Tetragonal Ta4CrFe3 from first principles

Ta4CrFe3 was derived from Ta4CrFe3 (P4/mmm) by rearranging the Cr and Fe atoms into a pattern of space group I4/mmm.

We optimised the atoms and lattice with plane-wave PBEsol in VASP, keeping the symmetry. For comparison we relaxed it with the machine-learned potential MACE-MPA-0 and r2SCAN (VASP).

Computing times, on virtual CPUs of a shared AMD EPYC server
Method | k-points | One run
PBEsol (VASP) | 7×7×7 | not given
r2SCAN (VASP) | 7×7×7 | not given
MS1 (VASP) | 7×7×7 | not given
MACE-MPA-0 | n/a | under 1 s on 1 CPU
PBEsol+DMFT (w2dynamics) | 8×8×8 | 23 min on 16 CPUs
One run is the wall time to compute the 16-atom cell from scratch, at fixed geometry with those k-points, plus any analysis of its bands, orbitals and charges, which differs between methods. DMFT's k-points and times are for primitive cells, which can have fewer atoms, and one run covers its bands and all the iterations of its loop.

The spins were started parallel, and another order may lie lower.

Property | Method and value
Formation energy (eV/atom) | PBEsol gives −0.163, MACE-MPA-0 gives −0.149
Spin moment per atom (μB) | PBEsol gives 0.20, r2SCAN gives 0.26
Volume per atom (Å³) | PBEsol gives 13.92, MACE-MPA-0 gives 14.43
Bulk modulus (GPa) | MACE-MPA-0 gives 235

It has no band gap in PBEsol, and the states at the Fermi level are mainly Fe d and Ta d. Dynamical mean-field theory (PBEsol+DMFT in w2dynamics; U = 4.5 eV and J = 0.7 eV on Cr d; U = 6.6 eV and J = 0.82 eV on Fe d) describes the paramagnet at 600 K. Such results depend on U and J. The paramagnet is a metal whose quasiparticles are damped, so its mass enhancement is rough. It has a mass enhancement of 1.8 and unscreened d moments of up to 0.8 μB.

At 0 K, MACE-MPA-0 finds no imaginary vibration in a supercell of 64 atoms.

The crystal is tetragonal (I4/mmm). Its primitive cell in fractional coordinates:
a, b, c = 4.282, 4.282, 12.514 Å; α, β, γ = 99.85°, 99.85°, 90°
Cr 0.9996 0.4996 0.9992
Cr 0.6254 0.1254 0.2508
Fe 0.5 0 0.0001
Fe 0.2497 0.7497 0.4994
Fe 0.7503 0.2503 0.5006
Fe 0.125 0.625 0.2499
Fe 0.3753 0.8753 0.7506
Fe 0.8747 0.3747 0.7494
Ta 0.0625 0.0625 0.125
Ta 0.5625 0.5625 0.125
Ta 0.4374 0.4374 0.8748
Ta 0.9374 0.9374 0.8748
Ta 0.1876 0.1876 0.3752
Ta 0.6876 0.6876 0.3752
Ta 0.3125 0.3125 0.625
Ta 0.8125 0.8125 0.625